Relaxed structures: Ga2AlAs2P

One point defect at a time was put into Ga2AlAs2P: As-on-Al antisite; Ga vacancy. The perfect cell has 30 atoms. Its lattice was held, and the atoms relaxed.

A neutral As-on-Al antisite in Ga2AlAs2P (I-4m2), 30-atom cell, relaxed in PBE (VASP):
{"group": "I-4", "cell": {"a": 8.951, "c": 16.984}, "sites": [["Al", "8g", 0.0963, 0.7002, 0.4997], ["As", "2a", 0, 0, 0], ["As", "4f", 0, 0.5, 0.0853], ["As", "8g", 0.1019, 0.1986, 0.5848], ["As", "8g", 0.1047, 0.2117, 0.9103], ["Ga", "4e", 0, 0, 0.3293], ["Ga", "8g", 0.1011, 0.6981, 0.1717], ["Ga", "8g", 0.1029, 0.6983, 0.8282], ["P", "2d", 0, 0.5, 0.75], ["P", "8g", 0.0984, 0.1995, 0.2495]]}

A neutral Ga vacancy in Ga2AlAs2P (I-4m2), 30-atom cell, spin-polarized, relaxed in PBE (VASP):
29
Lattice="-8.0065 4.0032 0 4.0032 8.0065 0 2.0016 -6.0048 -8.4919" pbc="T T T"
Al -1.959 -2.021 -8.461
Al 5.962 2.021 -8.461
Al 1.956 -2.021 -8.449
Al 2.047 2.021 -8.449
As -4.003 -2.002 -7.057
As -4 2.036 -7.049
As -0.004 1.967 -7.049
As -0.002 -2.233 -6.942
As 4.005 2.233 -6.942
Ga 0.006 -0.099 -5.616
Ga -4.006 0.01 -5.559
Ga 0.003 3.994 -5.559
Ga -4.009 4.102 -5.616
P 2.002 0 -4.255
P 2.03 3.997 -4.324
P -2.03 8.013 -4.324
P -1.983 -0.017 -4.242
P -2.02 4.02 -4.242
Ga -6.008 1.965 -2.954
Ga 2.005 2.039 -2.954
Ga -2.002 2.002 -2.91
Ga 1.997 5.946 -2.938
Ga -1.997 6.064 -2.938
As -4.01 1.992 -1.45
As 0.007 2.011 -1.45
As -3.998 5.993 -1.452
As -4.009 10.02 -1.452
As 0 6.005 -1.416
Al -4.003 8.006 -0.013
